Crystal record: Pb2HgS3 (I4/mmm)

Pb2HgS3 was modelled from Pb2CdS3 (I4/mmm; itself made from PbS by substitution) by replacing Cd by Hg.

The geometry is from r2SCAN (our DFT code, 500 eV cutoff) under symmetry constraints. Values from PBEsol (our DFT code) and the machine-learned potential MACE-MPA-0 follow a separate relaxation.

Computing times, on virtual CPUs of a shared Intel Xeon server
Method | k-points | One run
r2SCAN (our DFT code) | 10×10×10 | 1.8 min on 1 CPU
r2SCAN (VASP) | 10×10×10 | not given
PBEsol (our DFT code) | 10×10×10 | 63 s on 1 CPU
SCAN (VASP) | 10×10×10 | not given
HSE06 (our DFT code) | 10×10×10 | 59 s on 16 CPUs
MACE-MPA-0 | n/a | under 1 s on 1 CPU
One run is the wall time to compute the 6-atom cell from scratch, at fixed geometry with those k-points, plus any analysis of its bands, orbitals and charges, which differs between methods.

A machine-learned potential finds that this structure, once disturbed, distorts and gains at least 42 meV per atom. The formation energy's elemental references include the S8 molecule. The density of states is a broadened average over interpolated bands, and can be 20% or more from the value at the Fermi level itself.

{"space_group": "I4/mmm (No. 139)", "abc_angstrom": [4.229, 4.229, 17.089], "angles": [90, 90, 90], "sites": [["S", "4e", 0, 0, 0.1495], ["S", "2b", 0, 0, 0.5], ["Hg", "2a", 0, 0, 0], ["Pb", "4e", 0, 0, 0.3415]]}

Property | r2SCAN | PBEsol | MACE-MPA-0
Formation energy (eV/atom) | −0.476 | −0.378 | −0.344
Volume per atom (Å³) | 25.47 | 24.20 | 26.16
Bulk modulus (GPa) | n/a | n/a | 23
Density of states at E_F (states/eV per atom) | 0.07 | 0.11 | n/a

It has no band gap in r2SCAN, and the states at the Fermi level are mainly S p.

At 0 K, MACE-MPA-0 finds it unstable, with imaginary vibration at the zone centre (down to 73i cm⁻¹).